Crystal record: La3Zn2Ga (P4/mmm)

La3Zn2Ga was derived from Y3Zn2Ga (P4/mmm) by replacing Y by La.

Our DFT code relaxed the cell in r2SCAN, with our DFT code's soft PAW datasets, plane waves to 500 eV, Gaussian smearing of 0.1 eV. A copy was also relaxed with the hybrid HSE06 (our DFT code).

Computing times, on virtual CPUs of a shared Intel Xeon server
Method | k-points | One run
r2SCAN (our DFT code) | 11×11×4 | 90 s on 1 CPU
TM (VASP) | 11×11×4 | not given
r2SCAN+D3(BJ)-ATM (our DFT code) | 11×11×4 | 3.1 min on 2 CPUs
HSEsol (our DFT code) | 9×9×3 | 86 s on 4 CPUs
HSE06 (our DFT code) | 9×9×3 | 92 s on 4 CPUs
One run is the wall time to compute the 6-atom cell from scratch, at fixed geometry with those k-points, plus any analysis of its bands, orbitals and charges, which differs between methods.

The plasma energy is the unscreened one, from the bands' slopes on the Fermi surface, which was sampled on a fine grid of its own, and not on the k-mesh. It is not the plasmon's energy, which is shifted by transitions between bands. Among metals that have been measured, Drude fits to optical data mostly come within 10% of such values for simple and noble metals. They are up to about 40% lower for transition metals and their compounds, and lower still for strongly correlated ones. The mean over directions is a root mean square. The product ρλ of resistivity and mean free path follows from the Fermi surface alone, which was sampled on a fine grid of its own, and not on the k-mesh. It assumes one mean free path λ for all electrons, and gives neither ρ nor λ by itself. The smaller it is, the less resistivity a thin film's or wire's surfaces add. As a guide to real films it is rough: among metals that have been measured, fits to resistivity against thickness match it for some, and are larger for most, at times tenfold. The mean over directions is a harmonic one. HSE06 tends to make a metal's bands too wide and its moments too large, so a GGA is often nearer to measurement.

The crystal is tetragonal (P4/mmm). Its primitive cell in POSCAR format:
La3Zn2Ga
1.0
3.7375 0 0
0 3.7375 0
0 0 11.4337
Zn Ga La
2 1 3
Direct
0.5 0.5 0.1622
0.5 0.5 0.8378
0.5 0.5 0.5
0 0 0
0 0 0.3335
0 0 0.6665

Formation energy (eV/atom): r2SCAN gives −0.422, HSE06 gives −0.432
Volume per atom (Å³): r2SCAN gives 26.62, HSE06 gives 27.02
Drude plasma energy (mean over directions), in eV: r2SCAN gives 3.99
Resistivity times mean free path, ρλ (mean over directions), in 10⁻¹⁶ Ω m²: r2SCAN gives 13.3

It has no band gap in r2SCAN. It has none in HSEsol or HSE06 either.

At 0 K, PBEsol in our DFT code finds an imaginary vibration in a supercell of 192 atoms, which may only come from too few k-points.